Relaxed structures: Ta2Pt3S2Se8

In Ta2Pt3S2Se8, a fraction x of the Ta atoms was replaced by Nb. Every composition used one cell of 15 atoms with 2 of these sites, and the atoms and the lattice relaxed.

Ta2Pt3S2Se8 (C2/m), relaxed in rev-vdW-DF2 (VASP):
{"group": "C2/m", "cell": {"a": 22.239, "b": 3.598, "c": 8.322, "beta": 107.64}, "sites": [["Pt", "2d", 0, 0.5, 0.5], ["Pt", "4i", 0.0982, 0, 0.2904], ["S", "4i", 0.1067, 0.5, 0.4881], ["Se", "4i", 0.0167, 0, 0.7208], ["Se", "4i", 0.0865, 0.5, 0.0708], ["Se", "4i", 0.1716, 0, 0.8373], ["Se", "4i", 0.215, 0, 0.312], ["Ta", "4i", 0.2067, 0.5, 0.0748]]}

TaNbPt3S2Se8 (Cm), relaxed in rev-vdW-DF2 (VASP):
{"group": "Cm", "cell": {"a": 22.238, "b": 3.6, "c": 8.295, "beta": 108.14}, "sites": [["Nb", "2a", 0.2068, 0.5, 0.0741], ["Pt", "2a", 0.0001, 0.5, 0.5004], ["Pt", "2a", 0.098, 0, 0.2901], ["Pt", "2a", 0.402, 0.5, 0.7102], ["S", "2a", 0.1068, 0.5, 0.4887], ["S", "2a", 0.3933, 0, 0.5116], ["Se", "2a", 0.017, 0, 0.7226], ["Se", "2a", 0.0861, 0.5, 0.0696], ["Se", "2a", 0.1714, 0, 0.8343], ["Se", "2a", 0.2149, 0, 0.3136], ["Se", "2a", 0.285, 0.5, 0.6874], ["Se", "2a", 0.3292, 0.5, 0.1632], ["Se", "2a", 0.4135, 0, 0.93], ["Se", "2a", 0.4831, 0.5, 0.2783], ["Ta", "2a", 0.2929, 0, 0.9259]]}

Nb2Pt3S2Se8 (C2/m), relaxed in rev-vdW-DF2 (VASP):
{"group": "C2/m", "cell": {"a": 22.223, "b": 3.601, "c": 8.277, "beta": 108.57}, "sites": [["Nb", "4i", 0.2073, 0.5, 0.0736], ["Pt", "2d", 0, 0.5, 0.5], ["Pt", "4i", 0.098, 0, 0.2902], ["S", "4i", 0.107, 0.5, 0.4895], ["Se", "4i", 0.0171, 0, 0.7231], ["Se", "4i", 0.0862, 0.5, 0.0696], ["Se", "4i", 0.1705, 0, 0.8345], ["Se", "4i", 0.2152, 0, 0.3142]]}
